Monoclinic Cs2Ge2I3Br3 from first principles

This crystal was built from Cs2Ge2Cl3Br3 (Cm; itself made from CsGeBr3 by substitution) by replacing Cl by I.

How was it computed?
Structure relaxed by LDA in the program GPAW. Relaxed separately: the machine-learned potential PET-OMat-S+D3(BJ).

Computing times, on virtual CPUs of a shared server
Method | k-points | One run
LDA (GPAW) | 5×5×3 | 3.1 min on 2 CPUs
revTPSS (VASP) | 5×5×3 | not given
PET-OMat-S+D3(BJ) | n/a | under 1 s on 1 CPU
One run is the wall time to compute the 10-atom cell from scratch, at fixed geometry with those k-points, plus any analysis of its bands, orbitals and charges, which differs between methods.

Spin-orbit coupling is left out of the properties listed below, though the crystal holds I. The formation energy's elemental references include the Br2 molecule and the I2 molecule.

What does the calculation predict?
Band gap (eV): LDA gives 0.23
Formation energy (eV/atom): LDA gives −1.286, PET-OMat-S+D3(BJ) gives −1.252
Volume per atom (Å³): LDA gives 35.24, PET-OMat-S+D3(BJ) gives 39.59
Bulk modulus (GPa): PET-OMat-S+D3(BJ) gives 14

The LDA gap is so narrow that the bands may be crossed or inverted.

What is known of its stability?
At 0 K, PET-OMat-S+D3(BJ) finds a vibration that is very soft or unstable.

Where are the atoms?
The crystal is monoclinic (Cm). Its primitive cell in POSCAR format:
Cs2Ge2I3Br3
1.0
-0.0423 -3.9624 -3.9781
-0.0423 3.9624 -3.9781
11.18 0 0.0428
I Ge Br Cs
3 2 3 2
Direct
0.5049 0.0043 0.2364
0.515 0.515 0.4986
0.0043 0.5049 0.2364
0.4781 0.4781 0.7648
0.5018 0.5018 0.2483
0.4979 0.0183 0.7555
0.5057 0.5057 0.9932
0.0183 0.4979 0.7555
0.9998 0.9998 0.9836
0.0103 0.0103 0.5096